Relaxed structures: WGe2

The amount of Ta in WGe2 was varied, by putting it in place of one W atom in cells of 27 and 15 atoms. In each cell the atoms and the lattice relaxed.

Ta substituting for W in WGe2 (I4/mmm), 11.1% Ta, relaxed in PBE (GPAW):
{"group": "I4/mmm", "cell": {"a": 10.045, "c": 8.312}, "sites": [["Ge", "4e", 0, 0, 0.338], ["Ge", "16m", 0.1677, 0.1677, 0.1628], ["Ge", "16n", 0, 0.3331, 0.3375], ["Ta", "2a", 0, 0, 0], ["W", "8h", 0.1672, 0.1672, 0.5], ["W", "8i", 0, 0.3343, 0]]}

Ta substituting for W in WGe2 (I4/mmm), 20% Ta, relaxed in PBE (GPAW):
{"group": "I4/m", "cell": {"a": 7.501, "c": 8.327}, "sites": [["Ge", "4e", 0, 0, 0.3381], ["Ge", "16i", 0.1007, 0.3019, 0.1626], ["Ta", "2a", 0, 0, 0], ["W", "8h", 0.0995, 0.3004, 0.5]]}
